Relaxed structures: KLiTe

One point defect at a time was put into strained KLiTe: Te vacancy; Li-on-Te antisite; Te interstitial. The perfect cell has 24 atoms. Its lattice was held, and the atoms relaxed.

A neutral Te vacancy in KLiTe (P4/nmm), under +1.5% of biaxial strain in the (001) plane, 24-atom cell, relaxed in PBEsol (GPAW):
{"group": "I4mm", "cell": {"a": 9.699, "c": 15.083}, "sites": [["K", "2a", 0, 0, 0.4185], ["K", "2a", 0, 0, 0.92], ["K", "4b", 0, 0.5, 0.4161], ["K", "8c", 0.248, 0.248, 0.5831], ["Li", "8d", 0, 0.2467, 0.2492], ["Li", "8d", 0, 0.2506, 0.7506], ["Te", "2a", 0, 0, 0.6518], ["Te", "4b", 0, 0.5, 0.1506], ["Te", "8c", 0.2486, 0.2486, 0.3484]]}

A neutral Li-on-Te antisite in KLiTe (P4/nmm), under +1.5% of biaxial strain in the (001) plane, 24-atom cell, spin-polarized, relaxed in PBEsol (GPAW):
{"group": "I4mm", "cell": {"a": 9.699, "c": 15.083}, "sites": [["K", "2a", 0, 0, 0.4155], ["K", "2a", 0, 0, 0.9065], ["K", "4b", 0, 0.5, 0.4201], ["K", "8c", 0.2442, 0.2442, 0.582], ["Li", "2a", 0, 0, 0.1406], ["Li", "8d", 0, 0.2524, 0.7505], ["Li", "8d", 0, 0.2573, 0.2544], ["Te", "2a", 0, 0, 0.6525], ["Te", "4b", 0, 0.5, 0.151], ["Te", "8c", 0.2489, 0.2489, 0.3487]]}

A neutral Te interstitial in KLiTe (P4/nmm), under +1.5% of biaxial strain in the (001) plane, 24-atom cell, relaxed in PBEsol (GPAW):
25
Lattice="9.6989 0 0 0 -9.6989 0 -4.8495 -4.8495 -7.5416" pbc="T T T"
Li -4.803 -14.546 -7.539
Li 2.422 -7.321 -7.539
Li -4.743 -9.631 -7.408
Li -2.492 -7.381 -7.408
Te -1.864 -10.26 -6.924
Te 2.469 -9.686 -6.053
Te -2.438 -4.894 -6.053
Te 2.299 -4.723 -6.111
K 5.005 -12.045 -5.069
K -0.078 -7.429 -5.069
K 0.006 -12.13 -4.993
Te 6.521 -8.946 -4.894
K 4.37 -6.795 -4.881
K 2.505 -9.857 -2.64
K 7.432 -4.93 -2.64
K 2.346 -4.771 -2.606
K 7.364 -9.789 -2.029
Te 4.838 -7.263 -1.564
Te -0.02 -7.314 -1.546
Te 4.89 -2.405 -1.546
Te 0.038 -2.462 -1.444
Li 2.333 -7.74 -0.285
Li 5.315 -4.757 -0.285
Li 7.286 -7.192 -0.011
Li 4.767 -0.012 -0.011
